Relaxed structures: Cs2LiPO4

One point defect at a time was put into Cs2LiPO4: Li vacancy; Cs vacancy (7-fold site); H interstitial. The perfect cell has 32 atoms. Its lattice was held, and the atoms relaxed.

Cs2LiPO4 (Cmc21), relaxed in r2SCAN:
{"group": "Cmc2_1", "cell": {"a": 5.833, "b": 12.098, "c": 8.036}, "sites": [["Cs", "4a", 0, 0.0746, 0.0021], ["Cs", "4a", 0, 0.3962, 0.143], ["Li", "4a", 0, 0.209, 0.4132], ["O", "4a", 0, 0.1705, 0.6542], ["O", "4a", 0, 0.3579, 0.5299], ["O", "8b", 0.2176, 0.3254, 0.7995], ["P", "4a", 0, 0.2958, 0.6989]]}

A neutral Li vacancy in Cs2LiPO4 (Cmc21), 32-atom cell, spin-polarized, relaxed in r2SCAN:
31
Lattice="2.9165 -6.0492 0 5.8329 0 8.0358 -5.8329 0 8.0358" pbc="T T T"
O 1.121 -4.261 2.244
Cs -0.016 -0.533 3.869
O 2.872 -1.479 4.411
Cs 0.028 -4.627 5.087
Cs 5.814 -4.613 5.127
O 2.916 -3.78 5.397
P -2.902 -2.421 5.642
P 2.906 -2.272 5.732
O -1.637 -2.082 6.46
O 1.636 -1.94 6.549
O 4.19 -1.899 6.511
Li -0.01 -2.515 7.374
Li 5.833 -2.474 7.356
Cs 2.872 -5.364 7.948
Cs -2.858 -5.246 8.001
O 5.665 -4.321 8.133
O 0.142 -4.368 8.164
O 5.816 -2.164 9.334
Cs 2.918 -1.249 9.26
O 0.011 -2.204 9.353
Cs -2.919 -1.625 9.465
P 0.108 -3.738 9.587
P 5.722 -3.698 9.558
O -1.116 -4.291 10.328
O 1.397 -4.071 10.371
O 4.443 -4.05 10.351
Li 2.927 -3.514 11.365
Cs 0.017 -0.788 12.049
O 2.941 -1.668 12.318
O 2.926 -3.936 13.304
O 1.651 -2.067 14.474

A neutral Li vacancy in Cs2LiPO4 (Cmc21), 32-atom cell, spin-polarized, relaxed in PBEsol:
31
Lattice="2.9013 -5.9879 0 5.8027 0 8.0031 -5.8027 0 8.0031" pbc="T T T"
O 1.135 -4.252 2.241
Cs -0.013 -0.491 3.849
O 2.862 -1.434 4.373
Cs 0.035 -4.555 5.055
Cs 5.771 -4.556 5.102
O 2.896 -3.759 5.395
P -2.888 -2.377 5.621
P 2.889 -2.239 5.696
O -1.617 -2.032 6.436
O 1.616 -1.885 6.519
O 4.181 -1.856 6.48
Li -0.002 -2.486 7.347
Li 5.8 -2.446 7.328
Cs 2.857 -5.303 7.92
Cs -2.837 -5.194 7.968
O 0.132 -4.344 8.111
O 5.642 -4.294 8.081
Cs 2.904 -1.242 9.197
O 0.01 -2.181 9.335
O 5.789 -2.137 9.314
Cs -2.902 -1.621 9.446
P 0.099 -3.729 9.547
P 5.7 -3.684 9.52
O -1.13 -4.281 10.296
O 1.395 -4.075 10.331
O 4.416 -4.049 10.313
Li 2.909 -3.486 11.321
Cs 0.014 -0.778 12.011
O 2.927 -1.634 12.248
O 2.905 -3.904 13.262
O 1.631 -2.007 14.418

A neutral Cs vacancy (7-fold site) in Cs2LiPO4 (Cmc21), 32-atom cell, spin-polarized, relaxed in r2SCAN:
31
Lattice="2.9165 -6.0492 0 5.8329 0 8.0358 -5.8329 0 8.0358" pbc="T T T"
O 1.232 -3.998 2.442
Li 2.884 -3.329 3.21
Cs 0.081 -0.832 3.921
O 2.9 -1.692 4.344
Cs 0.004 -4.838 5.196
Cs 5.825 -4.775 5.207
O 2.903 -4.006 5.244
P 2.915 -2.516 5.66
O -1.631 -2.095 6.352
O 1.651 -2.171 6.483
O 4.195 -2.182 6.461
Li -0.045 -2.503 7.35
Li 5.895 -2.53 7.365
Cs 2.736 -5.283 8.081
Cs -2.773 -5.204 8.129
O 5.862 -4.374 8.272
O -0.025 -4.265 8.313
Cs 2.934 -1.249 9.172
O 5.807 -2.119 9.296
O 0.02 -1.999 9.283
P 5.826 -3.633 9.634
P -0.002 -3.509 9.659
O 4.539 -4.013 10.409
O -1.244 -3.827 10.508
O 1.283 -3.839 10.453
Li 2.94 -3.541 11.337
Cs -0.077 -0.877 12.013
O 2.943 -1.743 12.244
O 2.929 -4 13.281
P 2.926 -2.485 13.618
O 1.644 -2.097 14.375

A neutral Cs vacancy (7-fold site) in Cs2LiPO4 (Cmc21), 32-atom cell, spin-polarized, relaxed in PBEsol:
31
Lattice="2.9013 -5.9879 0 5.8027 0 8.0031 -5.8027 0 8.0031" pbc="T T T"
O 1.235 -3.983 2.438
Li 2.87 -3.296 3.198
Cs 0.08 -0.829 3.918
O 2.885 -1.654 4.313
Cs 0.004 -4.785 5.165
Cs 5.799 -4.712 5.168
O 2.888 -3.978 5.229
P 2.9 -2.473 5.639
O -1.609 -2.031 6.321
O 4.187 -2.139 6.44
O 1.633 -2.128 6.466
Li -0.052 -2.467 7.327
Li 5.871 -2.493 7.341
Cs 2.71 -5.231 8.055
Cs -2.76 -5.144 8.107
O 5.842 -4.342 8.217
O -0.033 -4.236 8.257
Cs 2.914 -1.241 9.126
O 5.761 -2.088 9.276
O 0.031 -1.97 9.262
P 5.793 -3.613 9.595
P 0 -3.491 9.62
O 4.505 -4.025 10.364
O 1.288 -3.85 10.41
O -1.247 -3.821 10.471
Li 2.927 -3.514 11.291
Cs -0.074 -0.875 11.972
O 2.928 -1.712 12.164
O 2.92 -3.965 13.243
P 2.913 -2.433 13.555
O 1.623 -2.041 14.31

A neutral H interstitial in Cs2LiPO4 (Cmc21), 32-atom cell, spin-polarized, relaxed in r2SCAN (doubtful: the cell's symmetry or starting geometry may have kept it from a lower structure):
33
Lattice="2.9165 -6.0492 0 5.8329 0 8.0358 -5.8329 0 8.0358" pbc="T T T"
O 1.217 -3.85 2.396
Li 2.982 -3.61 3.386
Cs 0.148 -0.985 4.2
O 3.156 -1.94 4.513
Cs 6.008 -4.82 5.168
O 2.829 -4.286 5.222
Cs -0.062 -4.831 5.264
P -2.842 -2.374 5.639
P 2.987 -2.834 5.761
O -1.569 -2.042 6.462
O 1.737 -2.411 6.558
O 4.236 -2.843 6.696
Li 5.815 -1.811 7.201
Li 0.029 -2.596 7.404
H 5.079 -3.782 7.7
Cs 2.762 -5.314 8.128
Cs -2.914 -4.672 8.108
O 5.698 -4.263 8.331
O 0.023 -4.361 8.36
Cs 2.945 -1.206 9.154
O -0.045 -2.081 9.31
O 5.825 -1.953 9.262
Cs -2.987 -1.161 9.339
P 0.022 -3.582 9.703
P 5.776 -3.41 9.722
O -1.204 -3.985 10.549
O 1.322 -3.887 10.479
O 4.516 -3.763 10.495
Li 2.9 -3.385 11.398
Cs 0.06 -0.837 12.055
O 2.985 -1.582 12.339
O 2.992 -3.868 13.263
O 1.736 -2.059 14.515

A neutral H interstitial in Cs2LiPO4 (Cmc21), 32-atom cell, spin-polarized, relaxed in PBEsol (doubtful: the cell's symmetry or starting geometry may have kept it from a lower structure):
33
Lattice="2.9013 -5.9879 0 5.8027 0 8.0031 -5.8027 0 8.0031" pbc="T T T"
O 1.227 -3.825 2.376
Li 2.955 -3.587 3.371
Cs 0.159 -0.979 4.188
O 3.156 -1.907 4.49
Cs 5.982 -4.754 5.13
Cs -0.056 -4.779 5.232
O 2.817 -4.262 5.218
P -2.82 -2.336 5.613
P 2.979 -2.8 5.747
O -1.542 -1.993 6.433
O 1.731 -2.364 6.551
O 4.239 -2.806 6.688
Li 5.808 -1.791 7.202
Li 0.027 -2.56 7.381
H 5.015 -3.72 7.626
Cs 2.739 -5.253 8.118
Cs -2.905 -4.611 8.066
O 0.015 -4.334 8.302
O 5.662 -4.219 8.268
Cs 2.921 -1.193 9.117
O 5.788 -1.905 9.235
O -0.061 -2.054 9.294
Cs -2.976 -1.15 9.296
P 0.01 -3.57 9.665
P 5.745 -3.381 9.672
O 1.318 -3.886 10.438
O -1.217 -4.001 10.508
O 4.485 -3.75 10.453
Li 2.885 -3.36 11.35
Cs 0.069 -0.835 12.015
O 2.972 -1.552 12.267
O 2.978 -3.843 13.219
O 1.724 -2.007 14.459
